Relaxed structures: Fe3Pt4PdNi4

One point defect at a time was put into Fe3Pt4PdNi4: Pt-on-Ni antisite (next to 4 Fe, 2 Ni, 2 Pd and 4 Pt); C interstitial. The perfect cell has 24 atoms. Its lattice was held, and the atoms relaxed.

A neutral Pt-on-Ni antisite (next to 4 Fe, 2 Ni, 2 Pd and 4 Pt) in Fe3Pt4PdNi4 (Pm), 24-atom cell, spin-polarized, relaxed in r2SCAN:
24
Lattice="-5.2518 -3.7999 0.1027 -5.2518 3.7999 0.1027 2.7799 0 -7.9252" pbc="T T T"
Pt 0.13 0.008 -7.863
Pt -5.122 -0.008 -7.76
Fe -2.501 0.01 -7.762
Fe -2.501 3.79 -7.762
Pt -1.271 -1.9 -6.564
Ni -3.838 -1.9 -6.479
Ni -3.824 1.9 -6.458
Pt -1.244 1.9 -6.453
Fe 0.112 0 -5.259
Fe -5.14 0 -5.156
Ni -2.549 0.006 -5.228
Ni -7.801 -0.006 -5.125
Pd -3.882 -1.9 -3.939
Pt -1.249 -1.9 -3.946
Pd -3.764 1.9 -3.907
Ni -6.482 -1.9 -3.814
Fe -2.546 0.008 -2.615
Pt 0.123 0.015 -2.599
Fe -7.798 -0.008 -2.512
Pt -5.129 -0.015 -2.496
Pt -6.539 -1.9 -1.194
Ni -3.895 -1.9 -1.242
Ni -3.896 1.9 -1.218
Pt -6.516 1.9 -1.137

A neutral Pt-on-Ni antisite (next to 4 Fe, 2 Ni, 2 Pd and 4 Pt) in Fe3Pt4PdNi4 (Pm), 24-atom cell, spin-polarized, relaxed in PBEsol:
24
Lattice="-5.219 -3.7544 0.0768 -5.219 3.7544 0.0768 2.7247 0 -7.8559" pbc="T T T"
Pt 0.088 0.009 -7.808
Pt -5.131 -0.009 -7.731
Fe -2.526 0.01 -7.715
Fe -2.526 3.744 -7.715
Ni -3.844 -1.877 -6.45
Pt -1.291 -1.877 -6.518
Ni -3.835 1.877 -6.432
Pt -1.274 1.877 -6.415
Ni -2.555 0.004 -5.2
Fe 0.091 0.006 -5.224
Ni -7.774 -0.004 -5.123
Fe -5.128 -0.006 -5.147
Pd -3.869 -1.877 -3.927
Pt -1.256 -1.877 -3.924
Pd -3.76 1.877 -3.9
Ni -6.457 -1.877 -3.818
Fe -2.546 0.014 -2.61
Pt 0.106 0.014 -2.583
Fe -7.765 -0.014 -2.534
Pt -5.113 -0.014 -2.506
Ni -3.877 -1.877 -1.254
Pt -6.5 -1.877 -1.212
Pt -6.487 1.877 -1.165
Ni -3.88 1.877 -1.231

A neutral C interstitial in Fe3Pt4PdNi4 (Pm), 24-atom cell, spin-polarized, relaxed in r2SCAN:
25
Lattice="-5.2518 -3.7999 0.1027 -5.2518 3.7999 0.1027 2.7799 0 -7.9252" pbc="T T T"
Pt 0.079 0.019 -7.864
Pt -5.177 0.019 -7.762
Fe -2.539 0.019 -7.789
Fe 2.689 0.019 -7.829
Ni -3.866 -1.885 -6.475
Pt -1.29 -1.897 -6.487
Ni -3.866 1.922 -6.475
Pt -1.29 1.934 -6.487
Ni -2.65 0.019 -5.289
Fe 0.131 0.019 -5.3
Fe -5.196 0.019 -5.152
Ni -7.798 0.019 -5.086
C -1.312 0.019 -3.981
Pd -3.842 -1.885 -3.92
Ni -1.258 -1.896 -3.925
Pd -3.842 1.922 -3.92
Ni -6.51 -1.867 -3.822
Pt -5.224 0.019 -2.554
Fe -2.647 0.019 -2.563
Fe -7.827 0.019 -2.532
Pt 0.137 0.019 -2.526
Pt -6.59 -1.866 -1.173
Ni -3.962 -1.854 -1.213
Pt -6.59 1.903 -1.173
Ni -3.962 1.891 -1.213

A neutral C interstitial in Fe3Pt4PdNi4 (Pm), 24-atom cell, spin-polarized, relaxed in PBEsol:
25
Lattice="-5.219 -3.7544 0.0768 -5.219 3.7544 0.0768 2.7247 0 -7.8559" pbc="T T T"
Pt 0.043 0.018 -7.805
Fe 2.635 0.018 -7.762
Pt -5.183 0.018 -7.731
Fe -2.561 0.018 -7.742
Pt -1.322 -1.875 -6.451
Pt -1.322 1.912 -6.451
Ni -3.887 -1.87 -6.442
Ni -3.887 1.907 -6.442
Ni -2.66 0.018 -5.265
Fe 0.082 0.018 -5.251
Ni -7.794 0.018 -5.09
Fe -5.195 0.018 -5.136
C -1.324 0.018 -3.961
Pd -3.834 -1.861 -3.909
Ni -1.267 -1.888 -3.903
Pd -3.834 1.898 -3.909
Ni -6.486 -1.83 -3.827
Fe -7.785 0.018 -2.556
Pt -5.187 0.018 -2.554
Fe -2.623 0.018 -2.574
Pt 0.118 0.018 -2.514
Pt -6.547 -1.841 -1.19
Ni -3.93 -1.829 -1.233
Pt -6.547 1.877 -1.19
Ni -3.93 1.866 -1.233
